Relaxed structures: Nb4VC2N3

In Nb4VC2N3, every V atom was replaced by Mo, Ta or W. Each began in the structure of Nb4VC2N3, and the atoms and the lattice relaxed within its symmetry.

Nb4VC2N3 (P-6m2), relaxed in r2SCAN (our DFT code):
{"group": "P-6m2", "cell": {"a": 2.96, "c": 14.081}, "sites": [["C", "2h", "1/3", "2/3", 0.4076], ["N", "1c", "1/3", "2/3", 0], ["N", "2h", "1/3", "2/3", 0.2013], ["Nb", "2i", "2/3", "1/3", 0.1019], ["Nb", "2i", "2/3", "1/3", 0.3073], ["V", "1f", "2/3", "1/3", 0.5]]}

Nb4VC2N3 (P-6m2), relaxed in AM05 (VASP):
{"group": "P-6m2", "cell": {"a": 2.932, "c": 13.985}, "sites": [["C", "2h", "1/3", "2/3", 0.4073], ["N", "1c", "1/3", "2/3", 0], ["N", "2h", "1/3", "2/3", 0.2011], ["Nb", "2i", "2/3", "1/3", 0.1018], ["Nb", "2i", "2/3", "1/3", 0.3067], ["V", "1f", "2/3", "1/3", 0.5]]}

Nb4VC2N3 (P-6m2), relaxed in mBEEF (VASP):
{"group": "P-6m2", "cell": {"a": 2.948, "c": 14.008}, "sites": [["C", "2h", "1/3", "2/3", 0.4068], ["N", "1c", "1/3", "2/3", 0], ["N", "2h", "1/3", "2/3", 0.2008], ["Nb", "2i", "2/3", "1/3", 0.1018], ["Nb", "2i", "2/3", "1/3", 0.3071], ["V", "1f", "2/3", "1/3", 0.5]]}

Nb4VC2N3 (P-6m2), relaxed in r2SCAN+SOC (our DFT code):
{"group": "P-6m2", "cell": {"a": 2.96, "c": 14.082}, "sites": [["C", "2h", "1/3", "2/3", 0.4076], ["N", "1c", "1/3", "2/3", 0], ["N", "2h", "1/3", "2/3", 0.2012], ["Nb", "2i", "2/3", "1/3", 0.1019], ["Nb", "2i", "2/3", "1/3", 0.3073], ["V", "1f", "2/3", "1/3", 0.5]]}

Nb4VC2N3 (P-6m2), relaxed in HSE06 (our DFT code):
{"group": "P-6m2", "cell": {"a": 2.94, "c": 13.991}, "sites": [["C", "2h", "1/3", "2/3", 0.4081], ["N", "1c", "1/3", "2/3", 0], ["N", "2h", "1/3", "2/3", 0.2017], ["Nb", "2i", "2/3", "1/3", 0.102], ["Nb", "2i", "2/3", "1/3", 0.3073], ["V", "1f", "2/3", "1/3", 0.5]]}

Nb4VC2N3 (P-6m2), relaxed in HSEsol (our DFT code):
{"group": "P-6m2", "cell": {"a": 2.924, "c": 13.923}, "sites": [["C", "2h", "1/3", "2/3", 0.4082], ["N", "1c", "1/3", "2/3", 0], ["N", "2h", "1/3", "2/3", 0.2018], ["Nb", "2i", "2/3", "1/3", 0.102], ["Nb", "2i", "2/3", "1/3", 0.3072], ["V", "1f", "2/3", "1/3", 0.5]]}

Nb4MoC2N3 (P-6m2), relaxed in PBEsol (our DFT code):
{"group": "P-6m2", "cell": {"a": 2.943, "c": 14.216}, "sites": [["C", "2h", "1/3", "2/3", 0.4037], ["Mo", "1f", "2/3", "1/3", 0.5], ["N", "1c", "1/3", "2/3", 0], ["N", "2h", "1/3", "2/3", 0.1986], ["Nb", "2i", "2/3", "1/3", 0.1003], ["Nb", "2i", "2/3", "1/3", 0.3016]]}

Nb4MoC2N3 (P-6m2), relaxed in AM05 (VASP):
{"group": "P-6m2", "cell": {"a": 2.937, "c": 14.192}, "sites": [["C", "2h", "1/3", "2/3", 0.4036], ["Mo", "1f", "2/3", "1/3", 0.5], ["N", "1c", "1/3", "2/3", 0], ["N", "2h", "1/3", "2/3", 0.1986], ["Nb", "2i", "2/3", "1/3", 0.1003], ["Nb", "2i", "2/3", "1/3", 0.3016]]}

Nb4MoC2N3 (P-6m2), relaxed in mBEEF (VASP):
{"group": "P-6m2", "cell": {"a": 2.949, "c": 14.214}, "sites": [["C", "2h", "1/3", "2/3", 0.4035], ["Mo", "1f", "2/3", "1/3", 0.5], ["N", "1c", "1/3", "2/3", 0], ["N", "2h", "1/3", "2/3", 0.1983], ["Nb", "2i", "2/3", "1/3", 0.1003], ["Nb", "2i", "2/3", "1/3", 0.3021]]}

Nb4MoC2N3 (P-6m2), relaxed in r2SCAN+SOC (our DFT code):
{"group": "P-6m2", "cell": {"a": 2.964, "c": 14.297}, "sites": [["C", "2h", "1/3", "2/3", 0.4038], ["Mo", "1f", "2/3", "1/3", 0.5], ["N", "1c", "1/3", "2/3", 0], ["N", "2h", "1/3", "2/3", 0.1986], ["Nb", "2i", "2/3", "1/3", 0.1003], ["Nb", "2i", "2/3", "1/3", 0.3021]]}

Nb4MoC2N3 (P-6m2), relaxed in HSE06 (our DFT code):
{"group": "P-6m2", "cell": {"a": 2.944, "c": 14.213}, "sites": [["C", "2h", "1/3", "2/3", 0.404], ["Mo", "1f", "2/3", "1/3", 0.5], ["N", "1c", "1/3", "2/3", 0], ["N", "2h", "1/3", "2/3", 0.1987], ["Nb", "2i", "2/3", "1/3", 0.1003], ["Nb", "2i", "2/3", "1/3", 0.302]]}

Nb4MoC2N3 (P-6m2), relaxed in HSEsol (our DFT code):
{"group": "P-6m2", "cell": {"a": 2.929, "c": 14.146}, "sites": [["C", "2h", "1/3", "2/3", 0.404], ["Mo", "1f", "2/3", "1/3", 0.5], ["N", "1c", "1/3", "2/3", 0], ["N", "2h", "1/3", "2/3", 0.1987], ["Nb", "2i", "2/3", "1/3", 0.1002], ["Nb", "2i", "2/3", "1/3", 0.3018]]}

Nb4TaC2N3 (P-6m2), relaxed in r2SCAN (our DFT code):
{"group": "P-6m2", "cell": {"a": 2.992, "c": 14.328}, "sites": [["C", "2h", "1/3", "2/3", 0.398], ["N", "1c", "1/3", "2/3", 0], ["N", "2h", "1/3", "2/3", 0.1967], ["Nb", "2i", "2/3", "1/3", 0.0999], ["Nb", "2i", "2/3", "1/3", 0.3009], ["Ta", "1f", "2/3", "1/3", 0.5]]}

Nb4TaC2N3 (P-6m2), relaxed in AM05 (VASP):
{"group": "P-6m2", "cell": {"a": 2.966, "c": 14.229}, "sites": [["C", "2h", "1/3", "2/3", 0.3975], ["N", "1c", "1/3", "2/3", 0], ["N", "2h", "1/3", "2/3", 0.1965], ["Nb", "2i", "2/3", "1/3", 0.0997], ["Nb", "2i", "2/3", "1/3", 0.3002], ["Ta", "1f", "2/3", "1/3", 0.5]]}

Nb4TaC2N3 (P-6m2), relaxed in mBEEF (VASP):
{"group": "P-6m2", "cell": {"a": 2.976, "c": 14.241}, "sites": [["C", "2h", "1/3", "2/3", 0.3981], ["N", "1c", "1/3", "2/3", 0], ["N", "2h", "1/3", "2/3", 0.1964], ["Nb", "2i", "2/3", "1/3", 0.0999], ["Nb", "2i", "2/3", "1/3", 0.3011], ["Ta", "1f", "2/3", "1/3", 0.5]]}

Nb4TaC2N3 (P-6m2), relaxed in r2SCAN+SOC (our DFT code):
{"group": "P-6m2", "cell": {"a": 2.992, "c": 14.326}, "sites": [["C", "2h", "1/3", "2/3", 0.3981], ["N", "1c", "1/3", "2/3", 0], ["N", "2h", "1/3", "2/3", 0.1967], ["Nb", "2i", "2/3", "1/3", 0.0999], ["Nb", "2i", "2/3", "1/3", 0.3009], ["Ta", "1f", "2/3", "1/3", 0.5]]}

Nb4TaC2N3 (P-6m2), relaxed in HSE06 (our DFT code):
{"group": "P-6m2", "cell": {"a": 2.976, "c": 14.246}, "sites": [["C", "2h", "1/3", "2/3", 0.3978], ["N", "1c", "1/3", "2/3", 0], ["N", "2h", "1/3", "2/3", 0.1969], ["Nb", "2i", "2/3", "1/3", 0.0998], ["Nb", "2i", "2/3", "1/3", 0.3006], ["Ta", "1f", "2/3", "1/3", 0.5]]}

Nb4TaC2N3 (P-6m2), relaxed in HSEsol (our DFT code):
{"group": "P-6m2", "cell": {"a": 2.959, "c": 14.178}, "sites": [["C", "2h", "1/3", "2/3", 0.3978], ["N", "1c", "1/3", "2/3", 0], ["N", "2h", "1/3", "2/3", 0.1969], ["Nb", "2i", "2/3", "1/3", 0.0998], ["Nb", "2i", "2/3", "1/3", 0.3004], ["Ta", "1f", "2/3", "1/3", 0.5]]}

Nb4WC2N3 (P-6m2), relaxed in r2SCAN (our DFT code):
{"group": "P-6m2", "cell": {"a": 2.963, "c": 14.316}, "sites": [["C", "2h", "1/3", "2/3", 0.4036], ["N", "1c", "1/3", "2/3", 0], ["N", "2h", "1/3", "2/3", 0.1983], ["Nb", "2i", "2/3", "1/3", 0.1002], ["Nb", "2i", "2/3", "1/3", 0.3017], ["W", "1f", "2/3", "1/3", 0.5]]}

Nb4WC2N3 (P-6m2), relaxed in PBEsol (our DFT code):
{"group": "P-6m2", "cell": {"a": 2.944, "c": 14.237}, "sites": [["C", "2h", "1/3", "2/3", 0.4032], ["N", "1c", "1/3", "2/3", 0], ["N", "2h", "1/3", "2/3", 0.1982], ["Nb", "2i", "2/3", "1/3", 0.1001], ["Nb", "2i", "2/3", "1/3", 0.3012], ["W", "1f", "2/3", "1/3", 0.5]]}

Nb4WC2N3 (P-6m2), relaxed in AM05 (VASP):
{"group": "P-6m2", "cell": {"a": 2.939, "c": 14.215}, "sites": [["C", "2h", "1/3", "2/3", 0.403], ["N", "1c", "1/3", "2/3", 0], ["N", "2h", "1/3", "2/3", 0.1982], ["Nb", "2i", "2/3", "1/3", 0.1001], ["Nb", "2i", "2/3", "1/3", 0.3011], ["W", "1f", "2/3", "1/3", 0.5]]}

Nb4WC2N3 (P-6m2), relaxed in mBEEF (VASP):
{"group": "P-6m2", "cell": {"a": 2.948, "c": 14.227}, "sites": [["C", "2h", "1/3", "2/3", 0.4035], ["N", "1c", "1/3", "2/3", 0], ["N", "2h", "1/3", "2/3", 0.1981], ["Nb", "2i", "2/3", "1/3", 0.1002], ["Nb", "2i", "2/3", "1/3", 0.3018], ["W", "1f", "2/3", "1/3", 0.5]]}

Nb4WC2N3 (P-6m2), relaxed in r2SCAN+SOC (our DFT code):
{"group": "P-6m2", "cell": {"a": 2.963, "c": 14.315}, "sites": [["C", "2h", "1/3", "2/3", 0.4036], ["N", "1c", "1/3", "2/3", 0], ["N", "2h", "1/3", "2/3", 0.1983], ["Nb", "2i", "2/3", "1/3", 0.1002], ["Nb", "2i", "2/3", "1/3", 0.3017], ["W", "1f", "2/3", "1/3", 0.5]]}

Nb4WC2N3 (P-6m2), relaxed in HSE06 (our DFT code):
{"group": "P-6m2", "cell": {"a": 2.946, "c": 14.237}, "sites": [["C", "2h", "1/3", "2/3", 0.4033], ["N", "1c", "1/3", "2/3", 0], ["N", "2h", "1/3", "2/3", 0.1983], ["Nb", "2i", "2/3", "1/3", 0.1001], ["Nb", "2i", "2/3", "1/3", 0.3014], ["W", "1f", "2/3", "1/3", 0.5]]}

Nb4WC2N3 (P-6m2), relaxed in HSEsol (our DFT code):
{"group": "P-6m2", "cell": {"a": 2.931, "c": 14.17}, "sites": [["C", "2h", "1/3", "2/3", 0.4033], ["N", "1c", "1/3", "2/3", 0], ["N", "2h", "1/3", "2/3", 0.1983], ["Nb", "2i", "2/3", "1/3", 0.1001], ["Nb", "2i", "2/3", "1/3", 0.3012], ["W", "1f", "2/3", "1/3", 0.5]]}
